Crystal record: Cd3SnSe2Te2 (R3m)

This crystal was built from Pb3SnSe2Te2 (R3m; itself made from PbTe by substitution) by replacing Pb by Cd.

Structure relaxed by r2SCAN in the program VASP. Relaxed separately: PBEsol (VASP) and the machine-learned potential PET-MAD-S 1.6.

Computing times, on virtual CPUs of a shared Intel Xeon server
Method | k-points | One run
r2SCAN (VASP) | 10×10×10 | 5.4 min on 12 CPUs
PBEsol (VASP) | 10×10×10 | 2.2 min on 4 CPUs
mTASK (VASP) | 10×10×10 | 8.9 min on 4 CPUs
HSE06 (VASP) | 6×6×6 | 67 min on 16 CPUs
PET-MAD-S 1.6 | n/a | under 1 s on 1 CPU
One run is the wall time to compute the 8-atom cell from scratch, at fixed geometry with those k-points, plus any analysis of its bands, orbitals and charges, which differs between methods.

A machine-learned potential finds that this structure, once disturbed, distorts and gains at least 33 meV per atom. The density of states is a broadened average over interpolated bands, and can be 20% or more from the value at the Fermi level itself.

The crystal is trigonal (R3m). Its primitive cell in POSCAR format:
Cd3SnSe2Te2
1.0
-4.2229 0 0
2.1114 -3.6571 0
2.1114 1.219 13.7115
Se Sn Te Cd
2 1 2 3
Direct
0.4964 0.2482 0.7446
0.0115 0.5057 0.5172
0.2602 0.1301 0.3903
0.9943 0.9972 0.9915
0.5001 0.7501 0.2502
0.2392 0.6196 0.8589
0.7538 0.8769 0.6307
0.7444 0.3722 0.1166

At 0 K, PET-MAD-S 1.6 finds no imaginary vibration in a supercell of 32 atoms.

Method | Formation energy (eV/atom) | Volume per atom (Å³) | Bulk modulus (GPa) | Density of states at E_F (states/eV per atom)
r2SCAN | −0.467 | 26.47 | n/a | 0.14
PBEsol | −0.365 | 25.52 | n/a | 0.17
PET-MAD-S 1.6 | −0.472 | 26.53 | 53 | n/a

It has no band gap in r2SCAN.